Relaxed structures: WReS4

In WReS4, every W atom was replaced by V, Nb or Mo. Each began in the structure of WReS4, and the atoms and the lattice relaxed within its symmetry.

WReS4 (P-6m2), unstable to distortion according to a learned potential, relaxed in LDA (GPAW):
{"group": "P-6m2", "cell": {"a": 3.108, "c": 11.997}, "sites": [["Re", "1d", "1/3", "2/3", 0.5], ["S", "2g", 0, 0, 0.3704], ["S", "2h", "1/3", "2/3", 0.1308], ["W", "1a", 0, 0, 0]]}

VReS4 (P-6m2), relaxed in LDA (GPAW):
{"group": "P-6m2", "cell": {"a": 3.097, "c": 11.325}, "sites": [["Re", "1d", "1/3", "2/3", 0.5], ["S", "2g", 0, 0, 0.3624], ["S", "2h", "1/3", "2/3", 0.1286], ["V", "1a", 0, 0, 0]]}

NbReS4 (P-6m2), unstable to distortion according to a learned potential, relaxed in LDA (GPAW):
{"group": "P-6m2", "cell": {"a": 3.223, "c": 11.495}, "sites": [["Nb", "1a", 0, 0, 0], ["Re", "1d", "1/3", "2/3", 0.5], ["S", "2g", 0, 0, 0.3723], ["S", "2h", "1/3", "2/3", 0.1362]]}

MoReS4 (P-6m2), unstable to distortion according to a learned potential, relaxed in LDA (GPAW):
{"group": "P-6m2", "cell": {"a": 3.104, "c": 11.915}, "sites": [["Mo", "1a", 0, 0, 0], ["Re", "1d", "1/3", "2/3", 0.5], ["S", "2g", 0, 0, 0.3692], ["S", "2h", "1/3", "2/3", 0.131]]}

VReS4 (P-6m2), held on the lattice of WReS4, spin-polarized, relaxed in PBE+D3(BJ) (VASP):
{"group": "P-6m2", "cell": {"a": 3.146, "c": 12.002}, "sites": [["Re", "1d", "1/3", "2/3", 0.5], ["S", "2g", 0, 0, 0.3698], ["S", "2h", "1/3", "2/3", 0.1232], ["V", "1a", 0, 0, 0]]}

VReS4 (P-6m2), held on the lattice of WReS4, spin-polarized, relaxed in LDA (GPAW) (doubtful):
{"group": "P-6m2", "cell": {"a": 3.108, "c": 11.997}, "sites": [["Re", "1d", "1/3", "2/3", 0.5], ["S", "2g", 0, 0, 0.3701], ["S", "2h", "1/3", "2/3", 0.1221], ["V", "1a", 0, 0, 0]]}
